Relaxed structures: GaInAsSb

Hydrostatic pressure was applied to GaInAsSb. The atoms and the lattice relaxed at each pressure.

GaInAsSb (C2/m), unstable to distortion according to a learned potential, relaxed in PBEsol (VASP):
{"group": "C2/m", "cell": {"a": 5.939, "b": 5.636, "c": 6.096, "beta": 118.36}, "sites": [["As", "2d", 0, 0.5, 0.5], ["Ga", "2a", 0, 0, 0], ["In", "2c", 0, 0, 0.5], ["Sb", "2b", 0, 0.5, 0]]}

GaInAsSb (C2/m), at 2 GPa, relaxed in PBEsol (VASP):
{"group": "C2/m", "cell": {"a": 5.891, "b": 5.584, "c": 6.019, "beta": 118.21}, "sites": [["As", "2d", 0, 0.5, 0.5], ["Ga", "2a", 0, 0, 0], ["In", "2c", 0, 0, 0.5], ["Sb", "2b", 0, 0.5, 0]]}

GaInAsSb (C2/m), at 4 GPa, relaxed in PBEsol (VASP):
{"group": "C2/m", "cell": {"a": 5.849, "b": 5.537, "c": 5.96, "beta": 118.21}, "sites": [["As", "2d", 0, 0.5, 0.5], ["Ga", "2a", 0, 0, 0], ["In", "2c", 0, 0, 0.5], ["Sb", "2b", 0, 0.5, 0]]}

GaInAsSb (C2/m), at 6 GPa, relaxed in PBEsol (VASP):
{"group": "C2/m", "cell": {"a": 5.812, "b": 5.497, "c": 5.906, "beta": 118.22}, "sites": [["As", "2d", 0, 0.5, 0.5], ["Ga", "2a", 0, 0, 0], ["In", "2c", 0, 0, 0.5], ["Sb", "2b", 0, 0.5, 0]]}
